Relaxed structures: BaZnAlSi2

The amount of Co in BaZnAlSi2 was varied, by putting it in place of one Si atom in cells of 25 and 10 atoms. In each cell the atoms and the lattice relaxed.

BaZnAlSi2 (I-4m2), relaxed in r2SCAN+rVV10+SOC:
{"group": "I-4m2", "cell": {"a": 4.502, "c": 10.217}, "sites": [["Al", "2c", 0, 0.5, 0.25], ["Ba", "2a", 0, 0, 0], ["Si", "4e", 0, 0, 0.3763], ["Zn", "2d", 0, 0.5, 0.75]]}

BaZnAlSi2 (I-4m2), relaxed in HSE06:
{"group": "I-4m2", "cell": {"a": 4.541, "c": 10.143}, "sites": [["Al", "2c", 0, 0.5, 0.25], ["Ba", "2a", 0, 0, 0], ["Si", "4e", 0, 0, 0.3771], ["Zn", "2d", 0, 0.5, 0.75]]}

Co substituting for Si in BaZnAlSi2 (I-4m2), 10% Co, relaxed in r2SCAN:
25
Lattice="-6.6989 2.2355 -5.1872 2.2324 6.7047 -5.1872 -2.2324 -6.7047 -5.1872" pbc="T T T"
Al -6.706 0.286 -12.88
Zn -4.646 2.255 -12.894
Ba -4.453 0.025 -10.379
Ba -4.492 4.51 -10.329
Si -6.695 -2.227 -9.167
Si -2.237 -2.242 -9.167
Si -2.243 2.238 -9.146
Si -2.224 6.702 -9.146
Al -4.466 -2.235 -7.811
Zn -6.695 0.023 -7.775
Al -4.51 2.225 -7.788
Zn -2.233 4.47 -7.802
Zn -2.053 -0.02 -7.707
Al 0.007 1.949 -7.692
Si -4.505 -4.444 -6.459
Si -4.426 -0.025 -6.459
Si -0.018 4.434 -6.488
Si -4.448 4.506 -6.488
Co 0 0 -6.378
Ba -2.246 2.211 -5.192
Ba -2.207 -2.274 -5.142
Si 0 0 -4.062
Al -2.189 0.011 -2.6
Zn -0.004 2.212 -2.587
Ba 0 0 -0.016

Co substituting for Si in BaZnAlSi2 (I-4m2), 10% Co, relaxed in PBEsol:
25
Lattice="-6.6245 2.2013 -5.1422 2.2098 6.6088 -5.1422 -2.2098 -6.6088 -5.1422" pbc="T T T"
Al -6.634 0.252 -12.769
Zn -4.564 2.221 -12.786
Ba -4.397 0.02 -10.29
Ba 0 0 -10.283
Ba -4.431 4.439 -10.239
Si -6.628 -2.194 -9.092
Si -2.207 -2.213 -9.092
Si -2.214 2.2 -9.061
Si -2.201 6.61 -9.061
Al -4.417 -2.204 -7.746
Zn -6.615 0.02 -7.71
Al -4.466 2.196 -7.721
Zn -2.207 4.405 -7.728
Zn -2.061 -0.02 -7.644
Al 0.009 1.949 -7.627
Si -4.459 -4.386 -6.395
Si -4.376 -0.022 -6.395
Si -0.012 4.355 -6.428
Si -4.403 4.455 -6.428
Co 0 0 -6.325
Ba -2.193 -2.238 -5.097
Ba -2.228 2.182 -5.148
Si 0 0 -4.05
Al -2.159 0.005 -2.579
Zn -0.01 2.181 -2.567

Co substituting for Si in BaZnAlSi2 (I-4m2), 10% Co, relaxed in HSE06:
25
Lattice="-6.6926 2.2373 -5.1802 2.229 6.7062 -5.1802 -2.229 -6.7062 -5.1802" pbc="T T T"
Al -6.698 0.294 -12.85
Zn -4.627 2.255 -12.881
Ba -4.449 0.026 -10.366
Ba 0 0 -10.356
Ba -4.49 4.514 -10.318
Si -6.688 -2.221 -9.167
Si -2.234 -2.248 -9.167
Si -2.25 2.24 -9.143
Si -2.213 6.703 -9.143
Al -4.461 -2.234 -7.802
Zn -6.695 0.035 -7.766
Al -4.522 2.221 -7.772
Zn -2.232 4.472 -7.793
Zn -2.065 -0.018 -7.701
Al 0.006 1.943 -7.67
Si -0.02 4.446 -6.462
Si -4.444 4.498 -6.462
Si -4.5 -4.44 -6.435
Si -4.422 -0.029 -6.435
Co 0 0 -6.386
Ba -2.244 2.211 -5.186
Ba -2.203 -2.277 -5.137
Si 0 0 -4.09
Al -2.171 0.016 -2.592
Zn 0.002 2.202 -2.586

Co substituting for Si in BaZnAlSi2 (I-4m2), 25% Co, relaxed in r2SCAN (doubtful):
10
Lattice="2.1905 2.1912 5.278 -2.1905 -2.1912 5.278 4.4024 -4.4038 0" pbc="T T T"
Si 2.201 -2.202 1.184
Zn 2.352 -4.399 2.685
Al 4.404 -2.44 2.699
Al -0.002 -1.963 2.699
Zn 2.05 -0.005 2.685
Co 0 0 4.09
Ba 2.201 -2.202 5.352
Si 0 0 6.399
Si 2.201 -2.202 9.197
Ba 0 0 10.511

Co substituting for Si in BaZnAlSi2 (I-4m2), 25% Co, relaxed in PBEsol:
10
Lattice="2.1688 2.1632 5.2235 -2.1688 -2.1632 5.2235 4.3598 -4.3485 0" pbc="T T T"
Si 2.18 -2.174 1.172
Zn 2.308 -4.35 2.656
Al 4.368 -2.392 2.675
Al -0.008 -1.957 2.675
Zn 2.052 0.001 2.656
Co 0 0 4.044
Ba 2.18 -2.174 5.288
Si 0 0 6.317
Si 2.18 -2.174 9.108
Ba 0 0 10.423

Co substituting for Si in BaZnAlSi2 (I-4m2), 25% Co, relaxed in r2SCAN+rVV10+SOC:
10
Lattice="2.1824 2.1818 5.2597 -2.1824 -2.1818 5.2597 4.3867 -4.3855 0" pbc="T T T"
Si 2.193 -2.193 1.182
Zn 2.34 -4.382 2.674
Al 4.388 -2.426 2.689
Al -0.002 -1.96 2.689
Zn 2.047 -0.003 2.674
Co 0 0 4.078
Ba 2.193 -2.193 5.328
Si 0 0 6.38
Si 2.193 -2.193 9.165
Ba 0 0 10.477

Co substituting for Si in BaZnAlSi2 (I-4m2), 25% Co, relaxed in HSE06:
10
Lattice="2.1852 2.1878 5.2791 -2.1852 -2.1878 5.2791 4.391 -4.3963 0" pbc="T T T"
Si 2.196 -2.198 1.176
Zn 2.329 -4.403 2.673
Al 4.403 -2.441 2.707
Al -0.012 -1.955 2.707
Zn 2.062 0.006 2.673
Co 0 0 4.09
Ba 2.196 -2.198 5.345
Si 0 0 6.382
Si 2.196 -2.198 9.227
Ba 0 0 10.531
